Relaxed structures: InAlSb2

The amount of Zn in InAlSb2 was varied, by putting it in place of one In atom in cells of 36 and 16 atoms. In each cell the atoms and the lattice relaxed.

InAlSb2 (P3m1), relaxed in LDA (SIESTA):
{"group": "P3m1", "cell": {"a": 4.443, "c": 7.313}, "sites": [["Al", "1a", 0, 0, 0.0141], ["In", "1c", "2/3", "1/3", 0.5093], ["Sb", "1a", 0, 0, 0.6506], ["Sb", "1c", "2/3", "1/3", 0.1259]]}

Zn substituting for In in InAlSb2 (P3m1), 11.1% Zn, relaxed in r2SCAN (VASP):
{"group": "R3m", "cell": {"a": 13.368, "c": 22.171}, "sites": [["Al", "9b", 0.2187, 0.1093, 0.5504], ["Al", "9b", 0.2215, 0.1108, 0.2197], ["Al", "9b", 0.2219, 0.4438, 0.5506], ["In", "3a", 0, 0, 0.0525], ["In", "3a", 0, 0, 0.7197], ["In", "18c", 0.0041, 0.3356, 0.0523], ["Sb", "3a", 0, 0, 0.1798], ["Sb", "3a", 0, 0, 0.5075], ["Sb", "3a", 0, 0, 0.847], ["Sb", "9b", 0.2081, 0.104, 0.3402], ["Sb", "9b", 0.2219, 0.4438, 0.6712], ["Sb", "9b", 0.222, 0.4441, 0.3379], ["Sb", "18c", 0.0004, 0.3329, 0.1802], ["Zn", "3a", 0, 0, 0.3884]]}

Zn substituting for In in InAlSb2 (P3m1), 11.1% Zn, relaxed in PBEsol (VASP):
{"group": "R3m", "cell": {"a": 13.335, "c": 22.003}, "sites": [["Al", "9b", 0.2185, 0.1093, 0.5503], ["Al", "9b", 0.2216, 0.1108, 0.2197], ["Al", "9b", 0.2218, 0.4436, 0.5502], ["In", "3a", 0, 0, 0.0522], ["In", "3a", 0, 0, 0.7195], ["In", "18c", 0.0043, 0.3355, 0.052], ["Sb", "3a", 0, 0, 0.1799], ["Sb", "3a", 0, 0, 0.5072], ["Sb", "3a", 0, 0, 0.8471], ["Sb", "9b", 0.2075, 0.1037, 0.3408], ["Sb", "9b", 0.2219, 0.4438, 0.6716], ["Sb", "9b", 0.222, 0.4439, 0.3385], ["Sb", "18c", 0.0004, 0.3328, 0.1802], ["Zn", "3a", 0, 0, 0.3879]]}

Zn substituting for In in InAlSb2 (P3m1), 11.1% Zn, relaxed in LDA (SIESTA):
{"group": "R3m", "cell": {"a": 13.238, "c": 21.919}, "sites": [["Al", "9b", 0.2188, 0.1094, 0.2172], ["Al", "9b", 0.2216, 0.1108, 0.8861], ["Al", "9b", 0.2218, 0.4436, 0.2168], ["In", "3a", 0, 0, 0.3865], ["In", "3a", 0, 0, 0.7191], ["In", "18c", 0.0042, 0.3354, 0.719], ["Sb", "3a", 0, 0, 0.1744], ["Sb", "3a", 0, 0, 0.5137], ["Sb", "3a", 0, 0, 0.8464], ["Sb", "9b", 0.2078, 0.1039, 0.0069], ["Sb", "9b", 0.2219, 0.4438, 0.3379], ["Sb", "9b", 0.2219, 0.4438, 0.0049], ["Sb", "18c", 0.0005, 0.3343, 0.5135], ["Zn", "3a", 0, 0, 0.0555]]}

Zn substituting for In in InAlSb2 (P3m1), 25% Zn, relaxed in r2SCAN (VASP):
16
Lattice="-3.8282 2.208 -7.3999 3.8263 -2.2113 -7.3999 0.0094 -8.8223 -0.0021" pbc="T T T"
In 1.255 -6.665 -11.026
In 1.256 -2.173 -11.033
Sb -1.342 -6.486 -9.996
Sb -1.348 -2.334 -10.002
Al 2.549 -8.792 -7.326
Al -1.234 -6.608 -7.326
Al 2.537 -4.445 -7.29
Al -1.277 -2.212 -7.328
Sb 1.28 -2.202 -6.463
Sb -2.547 0.008 -6.463
Sb -2.55 -4.417 -6.442
Sb 1.277 -6.627 -6.341
Zn 1.279 -6.623 -3.707
In 1.319 -2.207 -3.634
Sb -1.118 -6.613 -2.596
Sb -1.274 -2.207 -2.561

Zn substituting for In in InAlSb2 (P3m1), 25% Zn, relaxed in PBEsol (VASP):
16
Lattice="-3.8104 2.1988 -7.3668 3.8094 -2.2005 -7.3668 0.0095 -8.7821 -0.0011" pbc="T T T"
In 1.247 -6.639 -10.97
In 1.244 -2.157 -10.981
Sb -1.343 -6.447 -9.955
Sb -1.349 -2.336 -9.958
Al 2.54 -8.749 -7.293
Al -1.227 -6.574 -7.293
Al 2.526 -4.423 -7.261
Al -1.27 -2.2 -7.289
Sb -2.538 -4.397 -6.404
Sb 1.278 -2.19 -6.43
Sb -2.535 0.012 -6.43
Sb 1.273 -6.594 -6.309
Zn 1.272 -6.595 -3.7
In 1.32 -2.199 -3.614
Sb -1.102 -6.585 -2.588
Sb -1.268 -2.195 -2.559

Zn substituting for In in InAlSb2 (P3m1), 25% Zn, relaxed in LDA (SIESTA):
16
Lattice="-3.7899 2.1867 -7.3232 3.7887 -2.1888 -7.3232 0.01 -8.7339 -0.0013" pbc="T T T"
In 1.241 -6.602 -10.91
In 1.239 -2.148 -10.919
Sb -1.331 -6.418 -9.893
Sb -1.337 -2.316 -9.895
Al 2.525 -8.703 -7.247
Al -1.221 -6.54 -7.247
Al 2.514 -4.397 -7.217
Al -1.262 -2.186 -7.241
Sb -2.525 -4.373 -6.371
Sb 1.271 -2.179 -6.393
Sb -2.523 0.011 -6.393
Sb 1.266 -6.558 -6.279
Zn 1.266 -6.558 -3.68
In 1.311 -2.187 -3.596
Sb -1.103 -6.549 -2.57
Sb -1.261 -2.184 -2.544
